Relaxed structures: KMo3Te3

The amount of W in KMo3Te3 was varied, by putting it in place of one Mo atom in cells of 28 and 14 atoms. In each cell the atoms and the lattice relaxed.

KMo3Te3 (P63/m), relaxed in PBEsol (GPAW):
{"group": "P6_3/m", "cell": {"a": 9.568, "c": 4.567}, "sites": [["K", "2c", "1/3", "2/3", 0.25], ["Mo", "6h", 0.0301, 0.8581, 0.25], ["Te", "6h", 0.0622, 0.6982, 0.75]]}

W substituting for Mo in KMo3Te3 (P63/m), 8.33% W, relaxed in PBEsol (GPAW):
28
Lattice="0 0 9.134 4.7851 8.3057 0 -4.7832 8.3046 0" pbc="T T T"
Mo 0.529 1.433 1.132
K 0.002 5.529 1.138
Mo -3.818 7.119 1.132
Te 2.739 10.808 1.13
Te -1.149 13.589 1.128
Mo 3.284 8.056 1.161
Te -1.607 8.82 1.168
Te 1.118 3.042 3.425
Te -2.762 5.768 3.425
Te 1.59 7.789 3.425
W -3.326 8.545 3.425
Mo 3.8 9.49 3.425
K -0.009 11.089 3.425
Mo -0.545 15.17 3.425
Mo 0.529 1.433 5.718
K 0.002 5.529 5.712
Mo -3.818 7.119 5.719
Mo 3.284 8.056 5.689
Te -1.607 8.82 5.683
Te 2.739 10.808 5.721
Te -1.149 13.589 5.722
Te 1.189 3.021 7.992
Te -2.705 5.812 7.992
Te 1.624 7.792 7.992
Mo -3.261 8.558 7.992
Mo 3.844 9.489 7.992
K 0.014 11.081 7.992
Mo -0.506 15.187 7.992

W substituting for Mo in KMo3Te3 (P63/m), 16.7% W, relaxed in PBEsol (GPAW):
14
Lattice="0 0 4.564 4.782 8.3092 0 -4.7854 8.3111 0" pbc="T T T"
Mo 0.532 1.436 1.141
K 0.001 5.531 1.141
Mo -3.819 7.122 1.141
Mo 3.28 8.061 1.141
Te -1.602 8.823 1.141
Te 2.737 10.813 1.141
Te -1.159 13.599 1.141
Te 1.158 3.035 3.423
Te -2.737 5.789 3.423
Te 1.602 7.799 3.423
W -3.303 8.556 3.423
Mo 3.818 9.496 3.423
K 0.001 11.096 3.423
Mo -0.534 15.186 3.423
